Computed properties of MoSeTe (R3m)

The starting structure is that of MoSe2 (R3m), with half of the Se replaced by Te in one ordered arrangement.

Method
The geometry is from PBE+D3(BJ) (GPAW, 500 eV cutoff) under symmetry constraints. Single-point runs followed with the hybrid HSE06@PBE (GPAW) and r2SCAN+rVV10 (VASP).

Computing times, on virtual CPUs of a shared server
Method | k-points | One run
PBE+D3(BJ) (GPAW) | 12×12×12 | 3.1 min on 4 CPUs
r2SCAN+rVV10 (VASP) | 12×12×12 | not given
HSE06@PBE (GPAW) | 7×7×7 | 16 min on 2 CPUs
One run is the wall time to compute the 3-atom cell from scratch, at fixed geometry with those k-points, plus any analysis of its bands, orbitals and charges, which differs between methods.

The HSE06@PBE k-mesh misses a band edge, which was reached by a step of 0.16 eV along the PBE+D3(BJ) bands. Spin-orbit coupling is left out of the properties listed below, though the crystal holds Te. In PBE+D3(BJ), the conduction edge lies off the points of symmetry and was only roughly located, which at times puts the electron mass 10% or more off.

Structure
data_MoSeTe
_symmetry_space_group_name_H-M 'R3m'
_symmetry_Int_Tables_number 160
_cell_length_a 3.39
_cell_length_b 3.39
_cell_length_c 19.676
_cell_angle_alpha 90
_cell_angle_beta 90
_cell_angle_gamma 120
loop_
_atom_site_label
_atom_site_fract_x
_atom_site_fract_y
_atom_site_fract_z
Se1 0 0 0.2471
Mo1 0 0 0.6625
Te1 0 0 0.4241

Properties
Property | PBE+D3(BJ) | HSE06@PBE | r2SCAN+rVV10
Band gap (eV) | 0.55 | 0.97 | 0.65
Formation energy (eV/atom) | −0.462 | n/a | n/a
Volume per atom (Å³) | 21.76 | n/a | n/a
Harmonic-mean electron mass (m_e) | 0.492 | n/a | 0.491
Harmonic-mean hole mass (m_e) | 1.06 | n/a | 0.98

In PBE+D3(BJ) the gap is indirect; the valence edge is mainly Mo d; the conduction edge is mainly Mo d.